Relaxed structures: MgY2O4

In MgY2O4, every Y atom was replaced by Sc, La or Lu. Each began in the structure of MgY2O4, and the atoms and the lattice relaxed within its symmetry.

MgY2O4 (Imma), relaxed in BEEF-vdW (VASP):
{"group": "Imma", "cell": {"a": 6.594, "b": 6.715, "c": 9.09}, "sites": [["Mg", "4c", 0.25, 0.25, 0.25], ["O", "8h", 0, 0.0242, 0.2509], ["O", "8i", 0.2301, 0.25, 0.4861], ["Y", "4b", 0, 0, 0.5], ["Y", "4e", 0, 0.25, 0.8786]]}

MgY2O4 (Imma), relaxed in r2SCAN+D3(BJ)-ATM (our DFT code):
{"group": "Imma", "cell": {"a": 6.584, "b": 6.682, "c": 8.831}, "sites": [["Mg", "4c", 0.25, 0.25, 0.25], ["O", "8h", 0, 0.0272, 0.2459], ["O", "8i", 0.2263, 0.25, 0.4867], ["Y", "4b", 0, 0, 0.5], ["Y", "4e", 0, 0.25, 0.8823]]}

MgY2O4 (Imma), relaxed in HSE06 (our DFT code):
{"group": "Imma", "cell": {"a": 6.55, "b": 6.66, "c": 8.939}, "sites": [["Mg", "4c", 0.25, 0.25, 0.25], ["O", "8h", 0, 0.0245, 0.2493], ["O", "8i", 0.2287, 0.25, 0.4864], ["Y", "4b", 0, 0, 0.5], ["Y", "4e", 0, 0.25, 0.88]]}

MgSc2O4 (Imma), relaxed in PBEsol (our DFT code):
{"group": "Imma", "cell": {"a": 6.114, "b": 6.185, "c": 8.645}, "sites": [["Mg", "4c", 0.25, 0.25, 0.25], ["O", "8h", 0, 0.0149, 0.2583], ["O", "8i", 0.2328, 0.25, 0.494], ["Sc", "4b", 0, 0, 0.5], ["Sc", "4e", 0, 0.25, 0.8715]]}

MgSc2O4 (Imma), relaxed in BEEF-vdW (VASP):
{"group": "Imma", "cell": {"a": 6.201, "b": 6.265, "c": 8.769}, "sites": [["Mg", "4c", 0.25, 0.25, 0.25], ["O", "8h", 0, 0.015, 0.2583], ["O", "8i", 0.2331, 0.25, 0.4935], ["Sc", "4b", 0, 0, 0.5], ["Sc", "4e", 0, 0.25, 0.8715]]}

MgSc2O4 (Imma), relaxed in r2SCAN+D3(BJ)-ATM (our DFT code):
{"group": "Imma", "cell": {"a": 6.116, "b": 6.19, "c": 8.645}, "sites": [["Mg", "4c", 0.25, 0.25, 0.25], ["O", "8h", 0, 0.0158, 0.2579], ["O", "8i", 0.2331, 0.25, 0.4931], ["Sc", "4b", 0, 0, 0.5], ["Sc", "4e", 0, 0.25, 0.8718]]}

MgSc2O4 (Imma), relaxed in HSE06 (our DFT code):
{"group": "Imma", "cell": {"a": 6.127, "b": 6.198, "c": 8.66}, "sites": [["Mg", "4c", 0.25, 0.25, 0.25], ["O", "8h", 0, 0.0148, 0.2583], ["O", "8i", 0.2328, 0.25, 0.4938], ["Sc", "4b", 0, 0, 0.5], ["Sc", "4e", 0, 0.25, 0.8716]]}

MgLa2O4 (Imma), unstable to distortion according to a learned potential, relaxed in PBEsol (our DFT code):
{"group": "Imma", "cell": {"a": 7.395, "b": 7.415, "c": 7.923}, "sites": [["La", "4b", 0, 0, 0.5], ["La", "4e", 0, 0.25, 0.9238], ["Mg", "4c", 0.25, 0.25, 0.25], ["O", "8h", 0, 0.057, 0.1991], ["O", "8i", 0.1996, 0.25, 0.4995]]}

MgLa2O4 (Imma), unstable to distortion according to a learned potential, relaxed in BEEF-vdW (VASP):
{"group": "Imma", "cell": {"a": 7.478, "b": 7.505, "c": 8.131}, "sites": [["La", "4c", 0.25, 0.25, 0.25], ["La", "4e", 0, 0.25, 0.6757], ["Mg", "4a", 0, 0, 0], ["O", "8h", 0, 0.0481, 0.2449], ["O", "8i", 0.1969, 0.25, 0.9524]]}

MgLa2O4 (Imma), unstable to distortion according to a learned potential, relaxed in r2SCAN+D3(BJ)-ATM (our DFT code):
{"group": "Imma", "cell": {"a": 7.402, "b": 7.471, "c": 7.939}, "sites": [["La", "4b", 0, 0, 0.5], ["La", "4e", 0, 0.25, 0.9219], ["Mg", "4c", 0.25, 0.25, 0.25], ["O", "8h", 0, 0.0582, 0.1995], ["O", "8i", 0.2002, 0.25, 0.4987]]}

MgLa2O4 (Imma), unstable to distortion according to a learned potential, relaxed in HSE06 (our DFT code):
{"group": "Imma", "cell": {"a": 7.402, "b": 7.462, "c": 8.033}, "sites": [["La", "4c", 0.25, 0.25, 0.25], ["La", "4e", 0, 0.25, 0.6785], ["Mg", "4a", 0, 0, 0], ["O", "8h", 0, 0.0489, 0.2439], ["O", "8i", 0.1968, 0.25, 0.9509]]}

MgLu2O4 (Imma), relaxed in PBEsol (our DFT code):
{"group": "Imma", "cell": {"a": 6.354, "b": 6.477, "c": 8.931}, "sites": [["Lu", "4b", 0, 0, 0.5], ["Lu", "4e", 0, 0.25, 0.8745], ["Mg", "4c", 0.25, 0.25, 0.25], ["O", "8h", 0, 0.0221, 0.2543], ["O", "8i", 0.2331, 0.25, 0.4885]]}

MgLu2O4 (Imma), relaxed in BEEF-vdW (VASP):
{"group": "Imma", "cell": {"a": 6.468, "b": 6.58, "c": 9.063}, "sites": [["Lu", "4b", 0, 0, 0.5], ["Lu", "4e", 0, 0.25, 0.8755], ["Mg", "4c", 0.25, 0.25, 0.25], ["O", "8h", 0, 0.0221, 0.2542], ["O", "8i", 0.2325, 0.25, 0.4879]]}

MgLu2O4 (Imma), relaxed in r2SCAN+D3(BJ)-ATM (our DFT code):
{"group": "Imma", "cell": {"a": 6.362, "b": 6.482, "c": 8.919}, "sites": [["Lu", "4b", 0, 0, 0.5], ["Lu", "4e", 0, 0.25, 0.8752], ["Mg", "4c", 0.25, 0.25, 0.25], ["O", "8h", 0, 0.0227, 0.2538], ["O", "8i", 0.233, 0.25, 0.4878]]}

MgLu2O4 (Imma), relaxed in HSE06 (our DFT code):
{"group": "Imma", "cell": {"a": 6.402, "b": 6.516, "c": 8.95}, "sites": [["Lu", "4b", 0, 0, 0.5], ["Lu", "4e", 0, 0.25, 0.8757], ["Mg", "4c", 0.25, 0.25, 0.25], ["O", "8h", 0, 0.0221, 0.2537], ["O", "8i", 0.2323, 0.25, 0.488]]}

MgLa2O4 (Imma), held on the lattice of MgY2O4, relaxed in r2SCAN (our DFT code):
{"group": "Imma", "cell": {"a": 6.576, "b": 6.681, "c": 8.91}, "sites": [["La", "4b", 0, 0, 0.5], ["La", "4e", 0, 0.25, 0.8816], ["Mg", "4c", 0.25, 0.25, 0.25], ["O", "8h", 0, 0.0428, 0.241], ["O", "8i", 0.235, 0.25, 0.4732]]}

MgLa2O4 (Imma), held on the lattice of MgY2O4, relaxed in PBEsol (our DFT code):
{"group": "Imma", "cell": {"a": 6.514, "b": 6.642, "c": 8.945}, "sites": [["La", "4b", 0, 0, 0.5], ["La", "4e", 0, 0.25, 0.8789], ["Mg", "4c", 0.25, 0.25, 0.25], ["O", "8h", 0, 0.0413, 0.2437], ["O", "8i", 0.2371, 0.25, 0.4733]]}

MgLa2O4 (Imma), held on the lattice of MgY2O4, relaxed in BEEF-vdW (VASP):
{"group": "Imma", "cell": {"a": 6.595, "b": 6.715, "c": 9.089}, "sites": [["La", "4b", 0, 0, 0.5], ["La", "4e", 0, 0.25, 0.8802], ["Mg", "4c", 0.25, 0.25, 0.25], ["O", "8h", 0, 0.0389, 0.2447], ["O", "8i", 0.2375, 0.25, 0.4723]]}

MgLa2O4 (Imma), held on the lattice of MgY2O4, relaxed in r2SCAN+D3(BJ)-ATM (our DFT code):
{"group": "Imma", "cell": {"a": 6.582, "b": 6.681, "c": 8.835}, "sites": [["La", "4b", 0, 0, 0.5], ["La", "4e", 0, 0.25, 0.8823], ["Mg", "4c", 0.25, 0.25, 0.25], ["O", "8h", 0, 0.0443, 0.2389], ["O", "8i", 0.2333, 0.25, 0.4743]]}

MgLa2O4 (Imma), held on the lattice of MgY2O4, relaxed in HSE06 (our DFT code):
{"group": "Imma", "cell": {"a": 6.55, "b": 6.659, "c": 8.94}, "sites": [["La", "4b", 0, 0, 0.5], ["La", "4e", 0, 0.25, 0.8817], ["Mg", "4c", 0.25, 0.25, 0.25], ["O", "8h", 0, 0.0401, 0.2427], ["O", "8i", 0.2357, 0.25, 0.4729]]}
